Computed properties of NiAg (P6/mmm)

This crystal was derived from NiIn (P6/mmm) by replacing In by Ag.

How was it computed?
PBEsol: plane-wave DFT (our DFT code), gave the structure
SevenNet-0: machine-learned potential, relaxed for itself
r2SCAN: meta-GGA DFT (our DFT code), relaxed for itself

Computing times, on virtual CPUs of a shared AMD EPYC server
Method | k-points | One run
PBEsol (our DFT code) | 8×8×8 | 36 s on 1 CPU
r2SCAN (our DFT code) | 8×8×8 | 41 s on 1 CPU
OFR2 (VASP) | 8×8×8 | not given
HSE06 (our DFT code) | 7×7×7 | 2.2 min on 8 CPUs
SevenNet-0 | n/a | under 1 s on 1 CPU
PBEsol+DMFT (w2dynamics) | 12×12×12 | not given
One run is the wall time to compute the 6-atom cell from scratch, at fixed geometry with those k-points, plus any analysis of its bands, orbitals and charges, which differs between methods. DMFT's k-points and times are for primitive cells, which can have fewer atoms, and one run covers its bands and all the iterations of its loop.

A machine-learned potential finds that this structure, once disturbed, distorts and gains at least 71 meV per atom. The density of states is a broadened average over interpolated bands, and can be 20% or more from the value at the Fermi level itself. The spins were started parallel, and another order may lie lower.

Where are the atoms?
data_NiAg
_symmetry_space_group_name_H-M 'P6/mmm'
_symmetry_Int_Tables_number 191
_cell_length_a 4.959
_cell_length_b 4.959
_cell_length_c 4.344
_cell_angle_alpha 90
_cell_angle_beta 90
_cell_angle_gamma 120
loop_
_atom_site_label
_atom_site_fract_x
_atom_site_fract_y
_atom_site_fract_z
Ni1 0 0.5 0
Ag1 0 0 0
Ag2 0.3333 0.6667 0.5

What does the calculation predict?
Property | PBEsol | SevenNet-0 | r2SCAN
Formation energy (eV/atom) | 0.405 | 0.332 | 0.396
Spin moment per atom (μB) | 0.21 | n/a | 0.30
Volume per atom (Å³) | 15.42 | 15.81 | 16.01
Bulk modulus (GPa) | 127 | 117 | 111
Density of states at E_F (states/eV per atom) | 1.08 | n/a | 0.60
Shear modulus (GPa) | 51 | 35 | 43

It has no band gap in PBEsol, and the states at the Fermi level are mainly Ni d. With 10×10×11 k-points in place of 8×8×8, PBEsol gives a spin moment per atom of 0.14 μB and a density of states at E_F of 1.20 states/eV per atom. Dynamical mean-field theory (PBEsol+DMFT in w2dynamics; U = 8.5 eV and J = 0.93 eV on Ni d) describes the paramagnet at 600 K. Such results depend on U and J. The paramagnet is a Fermi liquid. It has a mass enhancement of 2.9 and no large unscreened d moment.

What is known of its stability?
At 0 K, PBEsol finds it unstable, with imaginary vibration at the zone centre (down to 74i cm⁻¹). In PBEsol it is unstable against its elements.